Relaxed structures: NbMoPt14

One point defect at a time was put into NbMoPt14: Pt vacancy (site 1 of 5); Pt vacancy (site 5 of 5). The perfect cell has 32 atoms. Its lattice was held, and the atoms relaxed.

NbMoPt14 (P4/mmm), relaxed in r2SCAN:
{"group": "P4/mmm", "cell": {"a": 5.561, "c": 7.954}, "sites": [["Mo", "1c", 0.5, 0.5, 0], ["Nb", "1a", 0, 0, 0], ["Pt", "1b", 0, 0, 0.5], ["Pt", "1d", 0.5, 0.5, 0.5], ["Pt", "2e", 0, 0.5, 0.5], ["Pt", "2f", 0, 0.5, 0], ["Pt", "8r", 0.2511, 0.2511, 0.2418]]}

NbMoPt14 (P4/mmm), relaxed in PBEsol:
{"group": "P4/mmm", "cell": {"a": 5.533, "c": 7.895}, "sites": [["Mo", "1c", 0.5, 0.5, 0], ["Nb", "1a", 0, 0, 0], ["Pt", "1b", 0, 0, 0.5], ["Pt", "1d", 0.5, 0.5, 0.5], ["Pt", "2e", 0, 0.5, 0.5], ["Pt", "2f", 0, 0.5, 0], ["Pt", "8r", 0.2511, 0.2511, 0.2426]]}

A neutral Pt vacancy (site 1 of 5) in NbMoPt14 (P4/mmm), 32-atom cell, relaxed in r2SCAN:
{"group": "I4/mmm", "cell": {"a": 7.864, "c": 15.907}, "sites": [["Mo", "4d", 0, 0.5, 0.25], ["Nb", "4e", 0, 0, 0.2479], ["Pt", "2b", 0, 0, 0.5], ["Pt", "4c", 0, 0.5, 0], ["Pt", "8f", 0.25, 0.25, 0.25], ["Pt", "8h", 0.249, 0.249, 0.5], ["Pt", "16n", 0, 0.2465, 0.1259], ["Pt", "16n", 0, 0.2541, 0.3706]]}

A neutral Pt vacancy (site 1 of 5) in NbMoPt14 (P4/mmm), 32-atom cell, relaxed in PBEsol:
{"group": "I4/mmm", "cell": {"a": 7.825, "c": 15.79}, "sites": [["Mo", "4d", 0, 0.5, 0.25], ["Nb", "4e", 0, 0, 0.2483], ["Pt", "2b", 0, 0, 0.5], ["Pt", "4c", 0, 0.5, 0], ["Pt", "8f", 0.25, 0.25, 0.25], ["Pt", "8h", 0.2497, 0.2497, 0.5], ["Pt", "16n", 0, 0.2468, 0.1258], ["Pt", "16n", 0, 0.2536, 0.3712]]}

A neutral Pt vacancy (site 5 of 5) in NbMoPt14 (P4/mmm), 32-atom cell, relaxed in r2SCAN:
31
Lattice="-5.5605 5.5605 0 -5.5605 -5.5605 0 5.5605 0 7.9537" pbc="T T T"
Nb -5.539 -5.539 0.043
Mo -8.335 -2.774 0.002
Pt -5.497 -2.839 0.019
Mo -2.793 -2.793 0.025
Nb -5.562 -0.002 0.014
Pt -2.806 0.032 0.034
Pt -8.399 0.064 0.019
Pt -5.529 2.755 0.034
Pt -4.151 -1.497 1.921
Pt -6.953 -1.392 1.883
Pt -1.394 -1.394 1.934
Pt -7.058 1.409 1.921
Pt -1.32 1.399 1.923
Pt -4.162 4.241 1.923
Pt -4.17 1.391 1.95
Pt -2.793 -5.553 3.946
Pt -5.553 -2.793 3.946
Pt -2.821 -2.821 3.93
Pt 0.03 0.03 3.928
Pt -5.588 -0.028 3.975
Pt -2.788 0.001 3.954
Pt -5.56 2.773 3.954
Pt -2.754 2.806 3.977
Pt -1.402 -4.151 6.026
Pt -4.151 -1.402 6.026
Pt -1.395 -1.395 6.015
Pt 1.382 -1.385 6.028
Pt -4.161 1.4 6.002
Pt -1.385 1.382 6.028
Pt 1.395 1.395 6.011
Pt -1.396 4.165 6.12

A neutral Pt vacancy (site 5 of 5) in NbMoPt14 (P4/mmm), 32-atom cell, relaxed in PBEsol:
31
Lattice="-5.5333 5.5333 0 -5.5333 -5.5333 0 5.5333 0 7.8948" pbc="T T T"
Nb -5.51 -5.51 0.044
Mo -8.293 -2.76 0.002
Pt -5.484 -2.812 0.015
Mo -2.78 -2.78 0.025
Pt -8.345 0.049 0.015
Nb -5.536 -0.002 0.012
Pt -2.786 0.024 0.03
Pt -5.51 2.747 0.03
Pt -4.133 -1.481 1.914
Pt -6.919 -1.386 1.885
Pt -1.387 -1.387 1.927
Pt -7.014 1.4 1.914
Pt -4.149 1.384 1.937
Pt -1.321 1.393 1.916
Pt -4.141 4.213 1.916
Pt -2.778 -5.526 3.92
Pt -5.526 -2.778 3.92
Pt -2.807 -2.807 3.902
Pt -5.556 -0.023 3.946
Pt -2.772 -0.001 3.928
Pt 0.03 0.03 3.901
Pt -5.534 2.762 3.928
Pt -2.745 2.788 3.949
Pt -1.394 -4.134 5.974
Pt -4.134 -1.394 5.974
Pt -1.389 -1.389 5.96
Pt 1.378 -1.38 5.976
Pt -4.141 1.392 5.96
Pt -1.38 1.378 5.976
Pt 1.388 1.388 5.965
Pt -1.388 4.146 6.058
